Relaxed structures: Ir2CoPt

One point defect at a time was put into Ir2CoPt: Co vacancy; Ir vacancy (next to 9 Ir and 3 Pt); Co-on-Pt antisite. The perfect cell has 36 atoms. Its lattice was held, and the atoms relaxed.

Ir2CoPt (R3m), spin-polarized, relaxed in r2SCAN:
{"group": "R3m", "cell": {"a": 2.703, "c": 26.177}, "sites": [["Co", "3a", 0, 0, 0.9991], ["Ir", "3a", 0, 0, 0.4959], ["Ir", "3a", 0, 0, 0.7448], ["Pt", "3a", 0, 0, 0.252]]}

A neutral Co vacancy in Ir2CoPt (R3m), 36-atom cell, spin-polarized, relaxed in r2SCAN:
35
Lattice="-4.0549 7.0234 0 -4.0549 -7.0234 0 1.3516 0.7804 8.7258" pbc="T T T"
Ir -4.054 -3.919 2.027
Ir -5.421 -1.552 2.027
Ir -6.766 0.776 2.04
Ir -4.057 0.78 2.049
Ir -1.341 0.778 2.033
Ir -5.408 3.12 2.049
Ir -2.703 3.122 2.045
Ir -4.051 5.473 2.033
Ir -2.692 -1.554 2.061
Ir -5.403 -3.119 4.247
Ir -2.706 -3.127 4.25
Ir -4.061 -0.78 4.25
Ir -1.344 -0.776 4.245
Ir -2.696 1.557 4.239
Ir -4.054 3.91 4.239
Ir -4.051 -5.466 4.261
Ir -6.76 -0.775 4.261
Ir -5.417 1.555 4.254
Pt -4.051 -2.339 6.576
Pt -1.353 -2.339 6.578
Pt -2.702 -0.003 6.578
Pt -4.066 2.335 6.559
Pt -1.34 2.335 6.595
Pt -2.703 4.696 6.595
Pt -2.703 -4.695 6.656
Pt -5.418 0.006 6.656
Pt 0.012 0.007 6.66
Co -2.697 -1.557 8.704
Co -3.988 0.807 8.702
Co -1.423 0.797 8.711
Co -2.708 3.119 8.703
Co -5.35 3.166 8.702
Co -0.053 3.166 8.706
Co -4.076 5.392 8.711
Co -1.34 5.395 8.706

A neutral Co vacancy in Ir2CoPt (R3m), 36-atom cell, spin-polarized, relaxed in PBEsol:
35
Lattice="-4.0361 6.9907 0 -4.0361 -6.9907 0 1.3454 0.7767 8.6364" pbc="T T T"
Ir -4.037 -3.9 2.004
Ir -5.396 -1.546 2.004
Ir -2.68 -1.547 2.028
Ir -6.733 0.773 2.004
Ir -4.039 0.779 2.019
Ir -1.336 0.775 1.996
Ir -5.381 3.103 2.019
Ir -2.692 3.106 2.017
Ir -4.033 5.447 1.996
Ir -4.033 -5.442 4.218
Ir -5.379 -3.105 4.208
Ir -2.692 -3.11 4.21
Ir -6.729 -0.772 4.218
Ir -4.039 -0.776 4.21
Ir -1.338 -0.772 4.203
Ir -5.391 1.548 4.218
Ir -2.683 1.549 4.203
Ir -4.036 3.893 4.203
Pt -4.035 -2.33 6.513
Pt -1.347 -2.328 6.516
Pt -2.69 -0.002 6.516
Pt -4.045 2.325 6.497
Pt -1.335 2.325 6.53
Pt -2.69 4.672 6.53
Pt -2.691 -4.673 6.583
Pt -5.393 0.006 6.583
Pt 0.011 0.006 6.584
Co -2.685 -1.55 8.625
Co -3.977 0.788 8.617
Co -1.41 0.781 8.626
Co -2.696 3.104 8.624
Co -5.342 3.152 8.617
Co -0.033 3.152 8.621
Co -4.065 5.379 8.626
Co -1.323 5.386 8.621

A neutral Ir vacancy (next to 9 Ir and 3 Pt) in Ir2CoPt (R3m), 36-atom cell, spin-polarized, relaxed in r2SCAN:
35
Lattice="-4.0549 7.0234 0 -4.0549 -7.0234 0 1.3516 0.7804 8.7258" pbc="T T T"
Ir -2.715 -1.555 2.044
Ir -4.056 0.767 2.044
Ir -4.054 -3.945 2.087
Ir -5.394 -1.554 2.062
Ir -6.795 0.803 2.087
Ir -1.313 0.802 2.094
Ir -5.418 3.115 2.068
Ir -2.696 3.115 2.063
Ir -4.057 5.472 2.063
Ir -5.402 -3.14 4.249
Ir -2.71 -3.135 4.243
Ir -6.772 -0.768 4.249
Ir -4.053 -0.779 4.248
Ir -1.342 -0.77 4.25
Ir -5.421 1.561 4.243
Ir -2.69 1.563 4.25
Ir -4.055 3.902 4.281
Pt -2.72 -4.692 6.532
Pt -0.002 0.019 6.538
Pt -1.336 2.33 6.538
Pt -4.054 -2.35 6.579
Pt -1.35 -2.341 6.607
Pt -5.414 0.006 6.579
Pt -2.695 0.005 6.599
Pt -4.054 2.343 6.607
Pt -2.706 4.681 6.594
Co -2.716 -6.228 8.7
Co -4.048 -3.92 8.7
Co -1.411 -3.936 8.699
Co -5.4 -1.557 8.708
Co -2.729 -1.593 8.72
Co -4.096 0.774 8.72
Co -1.298 0.811 8.717
Co -2.647 3.122 8.699
Co -4.026 5.511 8.699

A neutral Ir vacancy (next to 9 Ir and 3 Pt) in Ir2CoPt (R3m), 36-atom cell, spin-polarized, relaxed in PBEsol:
35
Lattice="-4.0361 6.9907 0 -4.0361 -6.9907 0 1.3454 0.7767 8.6364" pbc="T T T"
Co -4.04 -2.38 0.001
Co -5.426 0.022 0.001
Ir -5.373 -1.549 2.02
Ir -2.7 -1.548 2.016
Ir -4.036 0.766 2.016
Ir -5.395 3.099 2.017
Ir -2.678 3.097 2.03
Ir -4.038 5.453 2.03
Ir -4.038 -3.919 2.052
Ir -6.759 0.793 2.052
Ir -1.317 0.793 2.052
Ir -5.374 -3.123 4.211
Ir -2.697 -3.123 4.208
Ir -6.737 -0.762 4.211
Ir -4.034 -0.775 4.211
Ir -1.337 -0.762 4.212
Ir -5.398 1.556 4.208
Ir -2.673 1.554 4.212
Ir -4.037 3.883 4.229
Pt -2.706 -4.669 6.474
Pt -4.036 -2.338 6.515
Pt -1.343 -2.33 6.525
Pt -5.388 0.004 6.515
Pt -2.682 0.005 6.548
Pt 0 0.019 6.479
Pt -4.035 2.332 6.525
Pt -1.329 2.321 6.479
Pt -2.691 4.66 6.524
Co -2.701 -6.194 8.618
Co -4.024 -3.902 8.618
Co -1.374 -3.9 8.623
Co -1.292 0.808 8.63
Co -2.673 3.111 8.624
Co -1.354 5.432 8.628
Co -4.024 5.451 8.624

A neutral Co-on-Pt antisite in Ir2CoPt (R3m), 36-atom cell, spin-polarized, relaxed in r2SCAN:
36
Lattice="-4.0549 7.0234 0 -4.0549 -7.0234 0 1.3516 0.7804 8.7258" pbc="T T T"
Ir -6.761 0.779 2.042
Ir -4.054 0.777 2.037
Ir -5.409 3.124 2.037
Ir -4.053 -3.901 2.051
Ir -5.405 -1.559 2.051
Ir -2.705 -1.562 2.051
Ir -1.35 0.78 2.055
Ir -2.702 3.122 2.053
Ir -4.055 5.464 2.055
Ir -5.406 1.561 4.249
Ir -4.054 -5.477 4.277
Ir -5.404 -3.12 4.265
Ir -2.705 -3.12 4.267
Ir -6.771 -0.772 4.277
Ir -4.054 -0.782 4.267
Ir -1.339 -0.773 4.281
Ir -2.705 1.559 4.262
Ir -4.057 3.901 4.262
Pt -2.725 -4.722 6.591
Pt -4.055 -2.341 6.603
Pt -1.328 -2.303 6.595
Pt -5.452 0.001 6.591
Pt -2.658 0.001 6.595
Co 0 0 6.611
Pt -4.055 2.341 6.597
Pt -1.33 2.302 6.592
Pt -2.726 4.721 6.592
Co -1.362 -3.901 8.69
Co -2.687 -1.551 8.705
Co 0.005 -1.486 8.679
Co -1.284 0.748 8.679
Co 1.286 0.742 8.678
Co -4.059 0.771 8.69
Co -2.689 3.13 8.693
Co -0.002 3.096 8.701
Co -1.375 5.473 8.701

A neutral Co-on-Pt antisite in Ir2CoPt (R3m), 36-atom cell, spin-polarized, relaxed in PBEsol:
36
Lattice="-4.0361 6.9907 0 -4.0361 -6.9907 0 1.3454 0.7767 8.6364" pbc="T T T"
Ir -4.035 -3.884 2.016
Ir -5.381 -1.552 2.016
Ir -2.691 -1.553 2.018
Ir -6.728 0.776 2.015
Ir -4.037 0.775 2.013
Ir -1.344 0.775 2.021
Ir -5.383 3.107 2.013
Ir -2.692 3.106 2.018
Ir -4.037 5.44 2.021
Ir -4.037 -5.452 4.239
Ir -5.38 -3.106 4.224
Ir -2.692 -3.105 4.224
Ir -6.74 -0.77 4.239
Ir -4.035 -0.779 4.224
Ir -1.333 -0.77 4.24
Ir -5.381 1.554 4.214
Ir -2.69 1.553 4.221
Ir -4.036 3.885 4.221
Pt -2.711 -4.697 6.526
Pt -4.036 -2.33 6.53
Pt -1.325 -2.294 6.531
Pt -5.423 0.001 6.526
Pt -2.649 0 6.531
Co -0.001 0 6.515
Pt -4.036 2.33 6.53
Pt -1.324 2.294 6.528
Pt -2.712 4.697 6.528
Co -1.353 -3.883 8.612
Co -2.683 -1.549 8.626
Co 0.003 -1.49 8.595
Co -1.289 0.748 8.595
Co 1.293 0.746 8.594
Co -4.039 0.77 8.612
Co -2.682 3.112 8.612
Co -0.001 3.096 8.621
Co -1.355 5.441 8.621
